Relaxed structures: Cu2ZnSnS4

In Cu2ZnSnS4, one Sn atom in 4 was replaced by Y, Er or Lu. All runs used one cell of 32 atoms, in which the atoms and the lattice relaxed.

Cu2ZnSnS4 (I-42m), relaxed in SCAN+rVV10 (VASP):
{"group": "I-42m", "cell": {"a": 5.377, "c": 10.787}, "sites": [["Cu", "4d", 0, 0.5, 0.25], ["S", "8i", 0.2415, 0.2415, 0.1335], ["Sn", "2b", 0, 0, 0.5], ["Zn", "2a", 0, 0, 0]]}

Y substituting for Sn in Cu2ZnSnS4 (I-42m), 1 in 4, relaxed in PBEsol (VASP):
{"group": "I-4m2", "cell": {"a": 7.634, "c": 21.559}, "sites": [["Cu", "16j", 0.2468, 0.2471, 0.3748], ["S", "8i", 0, 0.2363, 0.3148], ["S", "8i", 0, 0.2446, 0.8188], ["S", "8i", 0, 0.26, 0.5667], ["S", "8i", 0, 0.2692, 0.0713], ["Sn", "2b", 0, 0, 0.5], ["Sn", "2c", 0, 0.5, 0.25], ["Sn", "2d", 0, 0.5, 0.75], ["Y", "2a", 0, 0, 0], ["Zn", "4e", 0, 0, 0.2464], ["Zn", "4f", 0, 0.5, 0.0036]]}

Y substituting for Sn in Cu2ZnSnS4 (I-42m), 1 in 4, relaxed in r2SCAN (VASP):
{"group": "I-4m2", "cell": {"a": 7.678, "c": 21.769}, "sites": [["Cu", "16j", 0.2464, 0.2466, 0.3748], ["S", "8i", 0, 0.2375, 0.3136], ["S", "8i", 0, 0.2466, 0.8178], ["S", "8i", 0, 0.2586, 0.5655], ["S", "8i", 0, 0.2686, 0.0711], ["Sn", "2b", 0, 0, 0.5], ["Sn", "2c", 0, 0.5, 0.25], ["Sn", "2d", 0, 0.5, 0.75], ["Y", "2a", 0, 0, 0], ["Zn", "4e", 0, 0, 0.2461], ["Zn", "4f", 0, 0.5, 0.0044]]}

Lu substituting for Sn in Cu2ZnSnS4 (I-42m), 1 in 4, relaxed in PBEsol (VASP):
{"group": "I-4m2", "cell": {"a": 7.621, "c": 21.546}, "sites": [["Cu", "16j", 0.2476, 0.2484, 0.3751], ["Lu", "2a", 0, 0, 0], ["S", "8i", 0, 0.2374, 0.3155], ["S", "8i", 0, 0.2438, 0.8185], ["S", "8i", 0, 0.2598, 0.5669], ["S", "8i", 0, 0.2655, 0.0696], ["Sn", "2b", 0, 0, 0.5], ["Sn", "2c", 0, 0.5, 0.25], ["Sn", "2d", 0, 0.5, 0.75], ["Zn", "4e", 0, 0, 0.2473], ["Zn", "4f", 0, 0.5, 0.0031]]}

Lu substituting for Sn in Cu2ZnSnS4 (I-42m), 1 in 4, relaxed in r2SCAN (VASP):
{"group": "I-4m2", "cell": {"a": 7.665, "c": 21.743}, "sites": [["Cu", "16j", 0.2473, 0.2479, 0.3753], ["Lu", "2a", 0, 0, 0], ["S", "8i", 0, 0.2387, 0.3143], ["S", "8i", 0, 0.2456, 0.8176], ["S", "8i", 0, 0.2584, 0.5658], ["S", "8i", 0, 0.2649, 0.0693], ["Sn", "2b", 0, 0, 0.5], ["Sn", "2c", 0, 0.5, 0.25], ["Sn", "2d", 0, 0.5, 0.75], ["Zn", "4e", 0, 0, 0.247], ["Zn", "4f", 0, 0.5, 0.0038]]}

Lu substituting for Sn in Cu2ZnSnS4 (I-42m), 1 in 4, relaxed in SCAN+rVV10 (VASP):
{"group": "I-4m2", "cell": {"a": 7.621, "c": 21.633}, "sites": [["Cu", "16j", 0.2464, 0.2486, 0.3754], ["Lu", "2a", 0, 0, 0], ["S", "8i", 0, 0.2379, 0.3149], ["S", "8i", 0, 0.2441, 0.818], ["S", "8i", 0, 0.2595, 0.5662], ["S", "8i", 0, 0.2649, 0.0691], ["Sn", "2b", 0, 0, 0.5], ["Sn", "2c", 0, 0.5, 0.25], ["Sn", "2d", 0, 0.5, 0.75], ["Zn", "4e", 0, 0, 0.2475], ["Zn", "4f", 0, 0.5, 0.0036]]}
